Relaxed structures: Sr2Pd3AgBi4

In Sr2Pd3AgBi4, every Ag atom was replaced by Mg or Cu. Each began in the structure of Sr2Pd3AgBi4, and the atoms and the lattice relaxed within its symmetry.

Sr2Pd3AgBi4 (P-4m2), relaxed in PBEsol (our DFT code):
{"group": "P-4m2", "cell": {"a": 4.769, "c": 11.192}, "sites": [["Ag", "1b", 0.5, 0.5, 0], ["Bi", "1c", 0.5, 0.5, 0.5], ["Bi", "1d", 0, 0, 0.5], ["Bi", "2g", 0, 0.5, 0.8661], ["Pd", "1a", 0, 0, 0], ["Pd", "2g", 0, 0.5, 0.627], ["Sr", "2g", 0, 0.5, 0.2397]]}

Sr2Pd3AgBi4 (P-4m2), relaxed in mBEEF (VASP):
{"group": "P-4m2", "cell": {"a": 4.801, "c": 11.187}, "sites": [["Ag", "1b", 0.5, 0.5, 0], ["Bi", "1c", 0.5, 0.5, 0.5], ["Bi", "1d", 0, 0, 0.5], ["Bi", "2g", 0, 0.5, 0.8661], ["Pd", "1a", 0, 0, 0], ["Pd", "2g", 0, 0.5, 0.6258], ["Sr", "2g", 0, 0.5, 0.2407]]}

Sr2Pd3MgBi4 (P-4m2), relaxed in PBEsol (our DFT code):
{"group": "P-4m2", "cell": {"a": 4.671, "c": 11.768}, "sites": [["Bi", "1c", 0.5, 0.5, 0.5], ["Bi", "1d", 0, 0, 0.5], ["Bi", "2g", 0, 0.5, 0.8592], ["Mg", "1b", 0.5, 0.5, 0], ["Pd", "1a", 0, 0, 0], ["Pd", "2g", 0, 0.5, 0.6304], ["Sr", "2g", 0, 0.5, 0.2533]]}

Sr2Pd3MgBi4 (P-4m2), relaxed in mBEEF (VASP):
{"group": "P-4m2", "cell": {"a": 4.705, "c": 11.717}, "sites": [["Bi", "1c", 0.5, 0.5, 0.5], ["Bi", "1d", 0, 0, 0.5], ["Bi", "2g", 0, 0.5, 0.86], ["Mg", "1b", 0.5, 0.5, 0], ["Pd", "1a", 0, 0, 0], ["Pd", "2g", 0, 0.5, 0.6289], ["Sr", "2g", 0, 0.5, 0.2528]]}

Sr2Pd3CuBi4 (P-4m2), unstable to distortion according to a learned potential, relaxed in PBEsol (our DFT code):
{"group": "P-4m2", "cell": {"a": 4.729, "c": 11.066}, "sites": [["Bi", "1c", 0.5, 0.5, 0.5], ["Bi", "1d", 0, 0, 0.5], ["Bi", "2g", 0, 0.5, 0.8753], ["Cu", "1b", 0.5, 0.5, 0], ["Pd", "1a", 0, 0, 0], ["Pd", "2g", 0, 0.5, 0.6326], ["Sr", "2g", 0, 0.5, 0.2354]]}

Sr2Pd3CuBi4 (P-4m2), unstable to distortion according to a learned potential, relaxed in mBEEF (VASP):
{"group": "P-4m2", "cell": {"a": 4.76, "c": 11.06}, "sites": [["Bi", "1c", 0.5, 0.5, 0.5], ["Bi", "1d", 0, 0, 0.5], ["Bi", "2g", 0, 0.5, 0.8758], ["Cu", "1b", 0.5, 0.5, 0], ["Pd", "1a", 0, 0, 0], ["Pd", "2g", 0, 0.5, 0.6314], ["Sr", "2g", 0, 0.5, 0.2363]]}
